Relaxed structures: Pb4SnSe5

In Pb4SnSe5, one Pb atom in 12 (site 1 of 2) was replaced by Li, In or Au. All runs used one cell of 30 atoms, in which the atoms and the lattice relaxed.

Li substituting for Pb (site 1 of 2) in Pb4SnSe5 (C2/m), 1 in 12, relaxed in PBEsol:
30
Lattice="0.0202 7.3611 -0.008 6.4052 3.698 -0.0161 -2.1022 -1.2137 -17.3947" pbc="T T T"
Li 4.295 2.48 -17.401
Se -0.036 -0.021 -15.801
Se 2.228 3.666 -15.797
Se 4.309 7.458 -15.805
Pb 2.144 1.238 -14.043
Pb 0.053 4.916 -14.039
Pb 4.304 4.949 -14.047
Se 0.031 2.467 -12.222
Se 4.288 2.476 -12.228
Se 2.172 6.155 -12.23
Pb 0.019 0.011 -10.456
Pb 2.165 3.696 -10.461
Pb 4.303 7.388 -10.469
Se 2.164 1.249 -8.658
Se 0.025 4.922 -8.661
Se 4.296 4.922 -8.669
Pb 0.02 2.461 -6.876
Pb 4.279 2.47 -6.876
Pb 2.162 6.148 -6.884
Se 0.038 0.022 -5.084
Se 2.146 3.693 -5.102
Se 4.292 7.373 -5.11
Sn 2.144 1.238 -3.392
Sn 0.013 4.908 -3.394
Sn 4.277 4.918 -3.402
Se 0.009 2.369 -1.776
Se 2.076 6.184 -1.784
Se 4.366 2.521 -1.748
Pb 2.136 3.69 -0.066
Pb 4.284 7.366 -0.075

In substituting for Pb (site 1 of 2) in Pb4SnSe5 (C2/m), 1 in 12, relaxed in PBEsol:
30
Lattice="0.0164 7.3991 -0.0052 6.4324 3.7138 -0.0103 -2.1231 -1.2258 -17.4584" pbc="T T T"
Se -0.063 -0.036 -15.812
Se 2.256 3.669 -15.838
Se 4.322 7.519 -15.844
Pb 2.139 1.235 -14.03
Pb 0.048 4.927 -14.029
Pb 4.307 4.977 -14.034
Se 4.309 2.488 -12.296
Se 0.023 2.472 -12.236
Se 2.169 6.183 -12.241
Pb 0.003 0.002 -10.471
Pb 2.168 3.711 -10.477
Pb 4.314 7.421 -10.482
Se 2.151 1.242 -8.69
Se 0.027 4.934 -8.691
Se 4.303 4.956 -8.696
Pb 0.011 2.468 -6.92
Pb 4.302 2.484 -6.926
Pb 2.159 6.174 -6.925
Se -0.001 -0.001 -5.092
Se 2.161 3.703 -5.131
Se 4.304 7.419 -5.136
Sn 2.166 1.25 -3.458
Sn 0.015 4.914 -3.457
Sn 4.28 4.955 -3.462
Se 0.006 2.386 -1.762
Se 4.361 2.518 -1.788
Se 2.086 6.212 -1.767
In 0.001 0 -0.072
Pb 2.149 3.703 -0.06
Pb 4.298 7.409 -0.065

Au substituting for Pb (site 1 of 2) in Pb4SnSe5 (C2/m), 1 in 12, relaxed in PBEsol:
30
Lattice="0.0043 7.4062 -0.0322 6.4203 3.7068 -0.0643 -2.0086 -1.1597 -17.3493" pbc="T T T"
Se -0.158 -0.088 -15.942
Se 2.185 3.768 -15.711
Se 4.357 7.42 -15.743
Pb 4.357 5.01 -14.064
Pb 2.276 1.318 -13.976
Pb 0.098 4.973 -14.032
Se 0.063 2.502 -12.212
Se 4.284 2.477 -12.194
Se 2.2 6.215 -12.244
Pb 2.197 3.752 -10.466
Pb 4.349 7.438 -10.499
Pb 0.062 0.039 -10.429
Se 2.219 1.285 -8.656
Se 4.349 4.932 -8.685
Se 0.027 5.005 -8.653
Pb 0.038 2.508 -6.887
Pb 4.296 2.484 -6.904
Pb 2.192 6.191 -6.919
Se 0.159 0.096 -5.1
Se 2.162 3.748 -5.107
Se 4.328 7.41 -5.139
Sn 2.102 1.217 -3.464
Sn 0.019 4.926 -3.397
Sn 4.277 4.965 -3.429
Se -0.01 2.536 -1.879
Se 2.192 6.134 -1.911
Se 4.709 2.722 -1.551
Au 0.089 0.055 -0.081
Pb 2.136 3.706 -0.09
Pb 4.279 7.409 -0.122
